Relaxed structures: TiPtSe4

In TiPtSe4 at 8 GPa, every Ti atom was replaced by Zr, Nb or Hf. Each began in the structure of TiPtSe4, and the atoms and the lattice relaxed at 8 GPa within its symmetry.

TiPtSe4 (P2/m), at 8 GPa, relaxed in optB88-vdW (SIESTA):
{"group": "P2/m", "cell": {"a": 5.523, "b": 3.615, "c": 5.984, "beta": 91.78}, "sites": [["Pt", "1a", 0, 0, 0], ["Se", "2m", 0.2804, 0, 0.6651], ["Se", "2n", 0.2725, 0.5, 0.1673], ["Ti", "1f", 0, 0.5, 0.5]]}

ZrPtSe4 (P2/m), at 8 GPa, relaxed in r2SCAN+D3(BJ) (VASP):
{"group": "P2/m", "cell": {"a": 5.61, "b": 3.687, "c": 5.877, "beta": 93.51}, "sites": [["Pt", "1a", 0, 0, 0], ["Se", "2m", 0.2918, 0, 0.6812], ["Se", "2n", 0.2687, 0.5, 0.1519], ["Zr", "1f", 0, 0.5, 0.5]]}

ZrPtSe4 (P2/m), at 8 GPa, relaxed in PBE+D3(BJ) (GPAW):
{"group": "P2/m", "cell": {"a": 5.54, "b": 3.66, "c": 5.709, "beta": 93.59}, "sites": [["Pt", "1a", 0, 0, 0], ["Se", "2m", 0.3101, 0, 0.667], ["Se", "2n", 0.2782, 0.5, 0.1494], ["Zr", "1f", 0, 0.5, 0.5]]}

ZrPtSe4 (P2/m), at 8 GPa, relaxed in optB88-vdW (SIESTA):
{"group": "P2/m", "cell": {"a": 5.688, "b": 3.723, "c": 5.94, "beta": 93.21}, "sites": [["Pt", "1a", 0, 0, 0], ["Se", "2m", 0.2933, 0, 0.6745], ["Se", "2n", 0.2726, 0.5, 0.1542], ["Zr", "1f", 0, 0.5, 0.5]]}

NbPtSe4 (P2/m), at 8 GPa, relaxed in r2SCAN+D3(BJ) (VASP):
{"group": "P2/m", "cell": {"a": 5.407, "b": 3.562, "c": 6.101, "beta": 91.05}, "sites": [["Nb", "1f", 0, 0.5, 0.5], ["Pt", "1a", 0, 0, 0], ["Se", "2m", 0.2863, 0, 0.6745], ["Se", "2n", 0.2686, 0.5, 0.1646]]}

NbPtSe4 (P2/m), at 8 GPa, relaxed in PBE+D3(BJ) (GPAW):
{"group": "P2/m", "cell": {"a": 5.379, "b": 3.538, "c": 5.937, "beta": 91.61}, "sites": [["Nb", "1f", 0, 0.5, 0.5], ["Pt", "1a", 0, 0, 0], ["Se", "2m", 0.3008, 0, 0.6681], ["Se", "2n", 0.2791, 0.5, 0.1648]]}

NbPtSe4 (P2/m), at 8 GPa, relaxed in optB88-vdW (SIESTA):
{"group": "P2/m", "cell": {"a": 5.529, "b": 3.601, "c": 6.16, "beta": 90.85}, "sites": [["Nb", "1f", 0, 0.5, 0.5], ["Pt", "1a", 0, 0, 0], ["Se", "2m", 0.2867, 0, 0.6706], ["Se", "2n", 0.2716, 0.5, 0.166]]}

HfPtSe4 (P2/m), at 8 GPa, relaxed in r2SCAN+D3(BJ) (VASP):
{"group": "P2/m", "cell": {"a": 5.58, "b": 3.668, "c": 5.934, "beta": 92.82}, "sites": [["Hf", "1f", 0, 0.5, 0.5], ["Pt", "1a", 0, 0, 0], ["Se", "2m", 0.2867, 0, 0.6782], ["Se", "2n", 0.2662, 0.5, 0.1538]]}

HfPtSe4 (P2/m), at 8 GPa, relaxed in optB88-vdW (SIESTA):
{"group": "P2/m", "cell": {"a": 5.654, "b": 3.709, "c": 5.994, "beta": 92.67}, "sites": [["Hf", "1f", 0, 0.5, 0.5], ["Pt", "1a", 0, 0, 0], ["Se", "2m", 0.2888, 0, 0.6731], ["Se", "2n", 0.2706, 0.5, 0.1559]]}
